Relaxed structures: Cd6Se5Te

In Cd6Se5Te, every Cd atom was replaced by Mg, Zn or Hg. Each began in the structure of Cd6Se5Te, and the atoms and the lattice relaxed within its symmetry.

Hg6Se5Te (R3), relaxed in LDA (VASP):
{"group": "R3", "cell": {"a": 7.522, "c": 21.335}, "sites": [["Hg", "3a", 0, 0, 0.163], ["Hg", "3a", 0, 0, 0.4947], ["Hg", "3a", 0, 0, 0.8379], ["Hg", "9b", 0.0067, 0.351, 0.335], ["Se", "3a", 0, 0, 0.6208], ["Se", "3a", 0, 0, 0.9613], ["Se", "9b", 0.0012, 0.3286, 0.7921], ["Te", "3a", 0, 0, 0.2928]]}

Hg6Se5Te (R3), held on the lattice of Cd6Se5Te, relaxed in LDA (VASP):
{"group": "R3", "cell": {"a": 7.454, "c": 21.122}, "sites": [["Hg", "3a", 0, 0, 0.1599], ["Hg", "3a", 0, 0, 0.5079], ["Hg", "3a", 0, 0, 0.837], ["Hg", "9b", 0.0202, 0.3434, 0.9983], ["Se", "3a", 0, 0, 0.037], ["Se", "3a", 0, 0, 0.3813], ["Se", "9b", 0.0082, 0.3396, 0.8744], ["Te", "3a", 0, 0, 0.707]]}
